Crystal record: RuCuAl (Fmmm)

RuCuAl was modelled from CoCuAl (Fmmm; itself made from Al2Cu by substitution) by replacing Co by Ru.

Method
PBEsol: plane-wave DFT (VASP), gave the structure

Computing times, on virtual CPUs of a shared server
Method | k-points | One run
PBEsol (VASP) | 10×10×10 | 2.5 min on 2 CPUs
One run is the wall time to compute the 6-atom cell from scratch, at fixed geometry with those k-points, plus any analysis of its bands, orbitals and charges, which differs between methods.

The density of states is a broadened average over interpolated bands, and can be 20% or more from the value at the Fermi level itself.

Structure
data_RuCuAl
_symmetry_space_group_name_H-M 'Fmmm'
_symmetry_Int_Tables_number 69
_cell_length_a 4.634
_cell_length_b 7.652
_cell_length_c 8.963
_cell_angle_alpha 90
_cell_angle_beta 90
_cell_angle_gamma 90
loop_
_atom_site_label
_atom_site_fract_x
_atom_site_fract_y
_atom_site_fract_z
Al1 0 0 0.3576
Ru1 0 0.1528 0
Cu1 0.25 0.25 0.25

Properties
Formation energy (eV/atom): PBEsol gives −0.052
Volume per atom (Å³): PBEsol gives 13.24
Density of states at E_F (states/eV per atom): PBEsol gives 0.59

It has no band gap in PBEsol, and the states at the Fermi level are mainly Ru d. The machine-learned potential MACE-MPA-0 has no result, as it relaxes the parent to another structure.